Relaxed structures from a DFT study of C on Al's site in AlSb (F-43m)

They can include metastable forms, forms that only their symmetry keeps from distorting, and reference structures, such as a clean host or a free molecule. Many lattices were held, and may come from another functional.

A supercell with the defect (31 Al, 1 C and 32 Sb atoms, charge +1), relaxed in r2SCAN:
64
Lattice="0 12.3673 0 -12.3673 0 0 0 0 12.3673" pbc="T T T"
C -12.364 0.002 0.002
Al -3.031 3.032 0.048
Al -6.182 6.185 0
Al -0.001 6.183 0
Al -9.333 9.335 0.046
Sb -11.021 1.351 1.349
Sb -1.344 11.023 1.345
Sb -7.769 4.601 1.532
Sb -10.817 7.711 1.55
Sb -4.599 7.774 1.53
Sb -4.655 1.549 1.553
Sb -1.551 4.657 1.554
Sb -7.713 10.82 1.552
Al -3.033 0.042 3.034
Al -0.046 3.035 3.036
Al -12.321 9.336 3.032
Al -9.333 12.328 3.035
Al -6.198 3.098 3.095
Al -9.272 6.169 3.096
Al -3.098 6.203 3.096
Al -6.171 9.271 3.096
Sb -7.767 1.537 4.602
Sb -10.835 4.6 4.601
Sb -4.638 4.64 4.638
Sb -7.729 7.727 4.638
Sb -1.532 7.771 4.599
Sb -4.599 10.831 4.601
Sb -1.553 1.551 4.657
Sb -10.815 10.818 4.655
Al -6.182 0.001 6.184
Al -9.273 3.096 6.172
Al -3.096 3.1 6.199
Al -6.188 6.178 6.18
Al 0 6.187 6.184
Al -9.27 9.271 6.196
Al -3.1 9.266 6.171
Al -0.003 12.365 6.183
Sb -10.816 1.544 7.712
Sb -7.73 4.639 7.73
Sb -4.641 7.715 7.724
Sb -1.554 10.814 7.712
Sb -4.599 1.537 7.769
Sb -1.53 4.599 7.77
Sb -10.834 7.772 7.77
Sb -7.766 10.83 7.767
Al -9.332 0.039 9.334
Al -12.319 3.032 9.334
Al -6.17 3.098 9.272
Al -9.271 6.201 9.271
Al -3.096 6.165 9.272
Al -6.196 9.264 9.266
Al -0.045 9.336 9.335
Al -3.031 12.327 9.333
Sb -7.713 1.549 10.815
Sb -4.598 4.596 10.838
Sb -10.816 4.656 10.817
Sb -1.55 7.711 10.815
Sb -7.769 7.77 10.835
Sb -4.653 10.814 10.809
Sb -1.343 1.347 11.024
Sb -11.021 11.02 11.024
Al -9.333 3.034 12.322
Al -3.03 9.337 12.32
Al -6.18 12.365 12.364

A supercell with the defect (107 Al, 1 C and 108 Sb atoms, charge +1), relaxed in r2SCAN:
216
Lattice="0 18.5509 0 -18.5509 0 0 0 0 18.5509" pbc="T T T"
Al -12.361 0.001 -0.001
Al -6.189 -0.002 -0.002
C 0 0.001 -0.002
Al -9.274 3.091 -0.001
Al -6.15 6.151 0.002
Al 0 6.194 0
Al -15.459 9.276 0
Al -9.274 9.278 0
Al -3.091 9.275 0
Al -12.401 12.402 0.002
Al -0.001 12.358 0
Al -15.53 15.528 0.049
Al -9.275 15.46 0
Al -3.023 3.025 0.051
Sb -17.211 1.342 1.338
Sb -1.341 17.209 1.34
Sb -10.82 1.545 1.544
Sb -13.975 4.576 1.533
Sb -7.729 4.637 1.545
Sb -17.005 7.731 1.546
Sb -10.838 7.713 1.535
Sb -4.638 7.731 1.546
Sb -13.913 10.822 1.545
Sb -7.714 10.841 1.54
Sb -1.546 10.819 1.547
Sb -10.822 13.914 1.545
Sb -4.576 13.973 1.532
Sb -7.729 17.005 1.545
Sb -4.655 1.551 1.553
Sb -1.551 4.659 1.553
Sb -17.002 13.894 1.551
Sb -13.896 17 1.551
Al -3.022 0.048 3.023
Al -0.049 3.025 3.025
Al -18.505 15.526 3.024
Al -15.531 18.501 3.022
Al -9.275 -0.001 3.089
Al -12.384 3.08 3.079
Al -6.193 3.104 3.104
Al -15.469 6.167 3.08
Al -9.281 6.184 3.087
Al -3.104 6.196 3.105
Al -12.367 9.271 3.088
Al -6.183 9.284 3.091
Al 0.001 9.276 3.092
Al -15.448 12.358 3.103
Al -9.27 12.371 3.092
Al -3.083 12.382 3.081
Al -12.358 15.448 3.103
Al -6.166 15.47 3.081
Sb -13.977 1.531 4.571
Sb -7.73 1.543 4.636
Sb -17.018 4.578 4.576
Sb -10.833 4.626 4.624
Sb -4.646 4.646 4.647
Sb -13.922 7.716 4.625
Sb -7.732 7.731 4.635
Sb -1.545 7.731 4.639
Sb -17.006 10.821 4.638
Sb -10.82 10.82 4.636
Sb -4.631 10.837 4.632
Sb -13.908 13.906 4.647
Sb -7.718 13.926 4.63
Sb -1.536 13.972 4.577
Sb -10.822 17.007 4.636
Sb -4.576 17.019 4.577
Sb -1.552 1.552 4.657
Sb -17.004 17 4.657
Al -12.403 18.549 6.147
Al -6.15 0.003 6.15
Al -0.001 0.001 6.193
Al -15.47 3.08 6.164
Al -9.283 3.086 6.179
Al -3.104 3.105 6.195
Al -12.371 6.178 6.176
Al -6.194 6.187 6.193
Al -0.002 6.152 6.151
Al -15.459 9.27 6.182
Al -9.277 9.274 6.184
Al -3.09 9.283 6.183
Al -18.548 12.4 6.15
Al -12.358 12.365 6.194
Al -6.183 12.374 6.183
Al -15.449 15.449 6.195
Al -9.269 15.466 6.183
Al -3.082 15.469 6.167
Sb -17.005 1.546 7.73
Sb -10.84 1.534 7.709
Sb -4.637 1.544 7.731
Sb -13.923 4.626 7.714
Sb -7.732 4.624 7.732
Sb -1.544 4.638 7.731
Sb -17.013 7.713 7.711
Sb -10.824 7.722 7.727
Sb -4.636 7.73 7.731
Sb -13.914 10.819 7.732
Sb -7.731 10.824 7.729
Sb -1.537 10.839 7.713
Sb -17.006 13.913 7.731
Sb -10.819 13.926 7.737
Sb -4.628 13.924 7.719
Sb -13.914 17.008 7.73
Sb -7.711 17.015 7.713
Sb -1.546 17.004 7.731
Al -15.461 0.001 9.275
Al -9.275 0.002 9.276
Al -3.09 -0.001 9.275
Al -12.369 3.086 9.265
Al -6.181 3.086 9.285
Al 0.001 3.092 9.275
Al -15.459 6.183 9.267
Al -9.275 6.178 9.274
Al -3.09 6.183 9.282
Al -18.549 9.276 9.275
Al -12.363 9.277 9.277
Al -6.187 9.272 9.273
Al -15.46 12.369 9.282
Al -9.277 12.37 9.277
Al -3.091 12.366 9.27
Al -12.37 15.467 9.285
Al -6.183 15.462 9.271
Al 0 15.459 9.275
Sb -13.913 1.544 10.82
Sb -7.712 1.536 10.843
Sb -1.545 1.546 10.82
Sb -17.005 4.638 10.82
Sb -10.818 4.625 10.816
Sb -4.629 4.629 10.836
Sb -13.914 7.731 10.819
Sb -7.73 7.726 10.823
Sb -1.537 7.712 10.839
Sb -17.013 10.839 10.839
Sb -10.827 10.83 10.83
Sb -4.634 10.81 10.817
Sb -13.923 13.926 10.835
Sb -7.73 13.915 10.822
Sb -1.545 13.912 10.821
Sb -17.006 17.005 10.82
Sb -10.838 17.015 10.842
Sb -4.637 17.006 10.822
Al -12.4 0.004 12.401
Al 0 0 12.358
Al -15.446 3.104 12.356
Al -9.267 3.089 12.371
Al -3.08 3.082 12.382
Al -18.546 6.151 12.399
Al -12.357 6.187 12.356
Al -6.182 6.181 12.372
Al -15.459 9.283 12.368
Al -9.276 9.277 12.367
Al -3.089 9.266 12.37
Al -12.373 12.377 12.376
Al -6.19 12.353 12.36
Al -0.002 12.399 12.399
Al -3.104 15.446 12.356
Al -15.47 15.472 12.383
Al -9.28 15.462 12.369
Al -6.149 18.549 12.401
Sb -10.82 1.544 13.915
Sb -16.999 1.551 13.893
Sb -13.905 4.646 13.904
Sb -7.717 4.628 13.927
Sb -17.005 7.731 13.913
Sb -10.82 7.731 13.915
Sb -4.629 7.715 13.925
Sb -13.923 10.836 13.926
Sb -7.732 10.816 13.923
Sb -1.544 10.82 13.913
Sb -10.833 13.926 13.927
Sb -4.645 13.901 13.903
Sb -7.729 17.006 13.915
Sb -1.551 16.997 13.893
Sb -4.573 1.532 13.973
Sb -1.533 4.576 13.973
Sb -17.017 13.973 13.971
Sb -13.975 17.019 13.975
Al -12.356 3.105 15.447
Al -15.446 6.196 15.446
Al -3.102 12.356 15.447
Al -6.193 15.444 15.444
Al -15.526 0.05 15.526
Al -9.274 0 15.46
Al -18.5 3.027 15.525
Al -6.163 3.081 15.47
Al -9.27 6.185 15.462
Al -3.08 6.166 15.47
Al -12.366 9.283 15.462
Al -6.182 9.267 15.465
Al 0.001 9.275 15.459
Al -15.47 12.385 15.47
Al -9.282 12.369 15.463
Al -12.385 15.472 15.472
Al -0.047 15.526 15.525
Al -3.021 18.502 15.526
Sb -7.728 1.545 17.005
Sb -13.895 1.553 16.998
Sb -10.82 4.638 17.007
Sb -4.575 4.577 17.02
Sb -17 4.66 17
Sb -13.913 7.731 17.006
Sb -7.713 7.712 17.016
Sb -1.546 7.73 17.005
Sb -17.005 10.821 17.005
Sb -10.839 10.84 17.016
Sb -4.637 10.821 17.008
Sb -7.73 13.914 17.007
Sb -1.549 13.894 16.999
Sb -13.976 13.976 17.019
Sb -10.821 17.006 17.006
Sb -4.654 16.997 16.996
Sb -1.339 1.343 17.21
Sb -17.211 17.212 17.209
Al -15.526 3.026 18.501
Al -12.4 6.151 18.548
Al -6.151 12.4 18.548
Al -3.023 15.526 18.501

A supercell with the defect (31 Al, 1 C and 32 Sb atoms, charge +1), relaxed in HSE06 with r2SCAN's correction to the forces for the k-mesh:
64
Lattice="0 12.3073 0 -12.3073 0 0 0 0 12.3073" pbc="T T T"
C -12.306 0.001 -0.001
Al -6.152 0 0
Al -3.015 3.016 0.044
Al -6.152 6.154 0.001
Al 0.001 6.154 0
Al -9.29 9.292 0.044
Sb -10.978 1.33 1.331
Sb -1.329 10.978 1.329
Sb -4.63 1.543 1.543
Sb -7.732 4.575 1.525
Sb -1.543 4.631 1.544
Sb -10.764 7.677 1.543
Sb -4.574 7.734 1.525
Sb -7.676 10.764 1.543
Al -3.015 0.045 3.015
Al -0.044 3.016 3.016
Al -12.262 9.293 3.015
Al -9.29 12.263 3.015
Al -6.167 3.083 3.082
Al -9.225 6.139 3.081
Al -3.081 6.169 3.082
Al -6.139 9.225 3.083
Sb -7.732 1.525 4.575
Sb -1.542 1.542 4.63
Sb -10.782 4.574 4.575
Sb -4.618 4.619 4.619
Sb -7.69 7.687 4.619
Sb -1.524 7.734 4.574
Sb -10.763 10.764 4.631
Sb -4.573 10.783 4.574
Al -9.226 3.08 6.139
Al -3.081 9.225 6.138
Al -6.152 0 6.153
Al 0.001 0 6.153
Al -3.081 3.082 6.168
Al -6.155 6.152 6.156
Al 0 6.154 6.153
Al -9.225 9.226 6.168
Sb -10.765 1.542 7.678
Sb -4.575 1.525 7.733
Sb -7.692 4.615 7.692
Sb -1.525 4.575 7.733
Sb -10.783 7.732 7.733
Sb -4.619 7.69 7.689
Sb -7.732 10.783 7.732
Sb -1.543 10.765 7.677
Al -6.139 3.081 9.227
Al -3.082 6.141 9.225
Al -9.226 6.168 9.226
Al -6.168 9.227 9.225
Al -9.291 0.044 9.291
Al -12.264 3.016 9.291
Al -0.044 9.292 9.291
Al -3.015 12.263 9.291
Sb -7.677 1.541 10.766
Sb -10.765 4.63 10.766
Sb -4.574 4.575 10.783
Sb -7.732 7.732 10.782
Sb -1.542 7.677 10.765
Sb -4.63 10.764 10.764
Sb -1.33 1.329 10.978
Sb -10.977 10.977 10.978
Al -9.291 3.016 12.264
Al -3.015 9.292 12.263

A supercell with the defect (31 Al, 1 C and 32 Sb atoms, charge +1), relaxed in PBEsol with r2SCAN's correction to the forces for the k-mesh:
64
Lattice="0 12.3379 0 -12.3379 0 0 0 0 12.3379" pbc="T T T"
Al -3.018 3.019 0.045
Al -0.004 6.167 0
Al -9.317 9.32 0.045
Al -6.168 12.335 0.001
Sb -11.005 1.334 1.334
Sb -1.329 11.009 1.329
Sb -4.645 1.547 1.55
Sb -7.75 4.587 1.526
Sb -10.793 7.692 1.545
Sb -4.584 7.756 1.525
Sb -1.549 4.645 1.552
Sb -7.694 10.79 1.553
Al -3.018 0.043 3.019
Al -0.043 3.019 3.02
Al -12.292 9.322 3.017
Al -9.316 12.299 3.022
Al -6.183 3.094 3.091
Al -9.25 6.152 3.086
Al -3.091 6.189 3.091
Al -6.154 9.245 3.092
Sb -7.75 1.531 4.589
Sb -1.548 1.547 4.646
Sb -10.81 4.585 4.585
Sb -4.629 4.634 4.632
Sb -7.711 7.702 4.629
Sb -1.524 7.756 4.584
Sb -10.788 10.791 4.645
Sb -4.585 10.809 4.585
Al -6.167 0.001 6.168
Al -9.249 3.091 6.156
Al -3.089 3.093 6.184
Al -12.336 6.171 6.167
Al -6.176 6.163 6.172
Al -9.246 9.245 6.182
Al -3.092 9.245 6.152
Al -0.002 12.335 6.169
Sb -10.79 1.543 7.693
Sb -7.713 4.626 7.719
Sb -4.632 7.703 7.705
Sb -7.75 10.807 7.75
Sb -1.551 10.787 7.694
Sb -4.584 1.53 7.752
Sb -1.525 4.587 7.753
Sb -10.811 7.755 7.754
Al -3.09 6.154 9.246
Al -6.183 9.244 9.245
Al -9.315 0.037 9.315
Al -12.294 3.02 9.317
Al -6.151 3.089 9.252
Al -9.25 6.188 9.251
Al -0.043 9.319 9.319
Al -3.02 12.297 9.316
Sb -7.693 1.543 10.79
Sb -10.792 4.646 10.793
Sb -4.582 4.585 10.812
Sb -1.548 7.692 10.79
Sb -7.753 7.755 10.812
Sb -4.644 10.789 10.787
Sb -1.333 1.333 11.004
Sb -11.004 11.003 11.006
C -12.334 0.003 12.335
Al -9.315 3.021 12.295
Al -6.166 6.171 12.336
Al -3.017 9.322 12.292
